Relaxed structures: LaRu2Zn2C

In LaRu2Zn2C, one C atom in 4 was replaced by B, N or Si. All runs used one cell of 24 atoms, in which the atoms and the lattice relaxed.

B substituting for C in LaRu2Zn2C (P4/mmm), 1 in 4, relaxed in r2SCAN (VASP):
{"group": "I4/mmm", "cell": {"a": 8.279, "c": 11.195}, "sites": [["B", "2b", 0, 0, 0.5], ["C", "2a", 0, 0, 0], ["C", "4c", 0, 0.5, 0], ["La", "4d", 0, 0.5, 0.25], ["La", "4e", 0, 0, 0.2445], ["Ru", "8i", 0, 0.2482, 0], ["Ru", "8j", 0, 0.2568, 0.5], ["Zn", "16m", 0.2478, 0.2478, 0.3634]]}

B substituting for C in LaRu2Zn2C (P4/mmm), 1 in 4, relaxed in PBEsol (VASP):
{"group": "I4/mmm", "cell": {"a": 8.209, "c": 11.109}, "sites": [["B", "2b", 0, 0, 0.5], ["C", "2a", 0, 0, 0], ["C", "4c", 0, 0.5, 0], ["La", "4d", 0, 0.5, 0.25], ["La", "4e", 0, 0, 0.2446], ["Ru", "8i", 0, 0.2483, 0], ["Ru", "8j", 0, 0.2567, 0.5], ["Zn", "16m", 0.2478, 0.2478, 0.3621]]}

N substituting for C in LaRu2Zn2C (P4/mmm), 1 in 4, relaxed in r2SCAN (VASP):
{"group": "I4/mmm", "cell": {"a": 8.231, "c": 11.19}, "sites": [["C", "2a", 0, 0, 0], ["C", "4c", 0, 0.5, 0], ["La", "4d", 0, 0.5, 0.25], ["La", "4e", 0, 0, 0.2622], ["N", "2b", 0, 0, 0.5], ["Ru", "8i", 0, 0.2468, 0], ["Ru", "8j", 0, 0.2556, 0.5], ["Zn", "16m", 0.2472, 0.2472, 0.1385]]}

N substituting for C in LaRu2Zn2C (P4/mmm), 1 in 4, relaxed in PBEsol (VASP):
{"group": "I4/mmm", "cell": {"a": 8.153, "c": 11.121}, "sites": [["C", "2a", 0, 0, 0], ["C", "4c", 0, 0.5, 0], ["La", "4d", 0, 0.5, 0.25], ["La", "4e", 0, 0, 0.2587], ["N", "2b", 0, 0, 0.5], ["Ru", "8i", 0, 0.2481, 0], ["Ru", "8j", 0, 0.253, 0.5], ["Zn", "16m", 0.2478, 0.2478, 0.1397]]}

Si substituting for C in LaRu2Zn2C (P4/mmm), 1 in 4, relaxed in r2SCAN (VASP):
{"group": "I4/mmm", "cell": {"a": 8.414, "c": 11.268}, "sites": [["C", "2a", 0, 0, 0], ["C", "4c", 0, 0.5, 0], ["La", "4d", 0, 0.5, 0.25], ["La", "4e", 0, 0, 0.2311], ["Ru", "8i", 0, 0.2448, 0], ["Ru", "8j", 0, 0.2722, 0.5], ["Si", "2b", 0, 0, 0.5], ["Zn", "16m", 0.2461, 0.2461, 0.364]]}

Si substituting for C in LaRu2Zn2C (P4/mmm), 1 in 4, relaxed in PBEsol (VASP):
{"group": "I4/mmm", "cell": {"a": 8.349, "c": 11.17}, "sites": [["C", "2a", 0, 0, 0], ["C", "4c", 0, 0.5, 0], ["La", "4d", 0, 0.5, 0.25], ["La", "4e", 0, 0, 0.2312], ["Ru", "8i", 0, 0.2453, 0], ["Ru", "8j", 0, 0.272, 0.5], ["Si", "2b", 0, 0, 0.5], ["Zn", "16m", 0.246, 0.246, 0.3628]]}
